Crystal record: Cs4TlBr5 (I4)

The starting structure is a calculated one from the Alexandria database (agm003655025).

Our DFT code relaxed the cell in r2SCAN, with our DFT code's soft PAW datasets, plane waves to 500 eV, Gaussian smearing of 0.02 eV. That geometry also served for the hybrid HSE06 (VASP). A copy was also relaxed with PBEsol (our DFT code).

Computing times, on virtual CPUs of a shared AMD EPYC server
Method | k-points | One run
r2SCAN (our DFT code) | 4×4×4 | 61 s on 1 CPU
PBEsol (our DFT code) | 4×4×4 | 30 s on 1 CPU
LAK (VASP) | 4×4×4 | not given
HSE06 (VASP) | 2×2×2 | not given
DD-r2SCANH+SOC (our DFT code) | 2×2×2 | 3 min on 4 CPUs
One run is the wall time to compute the 10-atom cell from scratch, at fixed geometry with those k-points, plus any analysis of its bands, orbitals and charges, which differs between methods. One run of DD-r2SCANH+SOC (our DFT code) leaves out the run for its permittivity.

Spin-orbit coupling is left out of the properties listed below, though the crystal holds Tl. The formation energy's elemental references include the Br2 molecule.

The crystal is tetragonal (I4). Its primitive cell in extended XYZ format, in Å:
10
Lattice="-5.6708 5.6708 -3.6266 5.6708 -5.6708 -3.6266 -5.6708 -5.6708 3.6266" pbc="T T T"
Br 0 0 -6.859
Br -1.076 -3.246 -3.643
Br -2.425 -6.747 -0.016
Br -4.595 -2.425 -0.016
Br -3.246 1.076 -3.643
Cs -1.095 -3.387 -0.016
Cs -7.955 -1.095 -0.016
Cs -4.575 -2.284 -3.642
Cs 2.284 -4.575 -3.642
Tl 0 0 -3.694

Property | Method and value
Band gap (eV) | r2SCAN gives 4.33, HSE06 gives 4.85, PBEsol gives 3.83
Formation energy (eV/atom) | r2SCAN gives −1.898, PBEsol gives −1.695
Volume per atom (Å³) | r2SCAN gives 46.65, PBEsol gives 44.30
Mean static permittivity | r2SCAN gives 7.6, PBEsol gives 8.2
Bulk modulus (GPa) | PBEsol gives 13

In r2SCAN the gap is nearly direct; the valence edge is mainly Br p and Tl s; the conduction edge is mainly Tl p. Local-orbital LDA in the program SIESTA disagrees on the volume per atom, giving 40.08 Å³. The hybrid DD-r2SCANH+SOC in our DFT code disagrees on the band gap, giving 6.07 eV.

At 0 K, r2SCAN finds no imaginary vibration at the zone centre.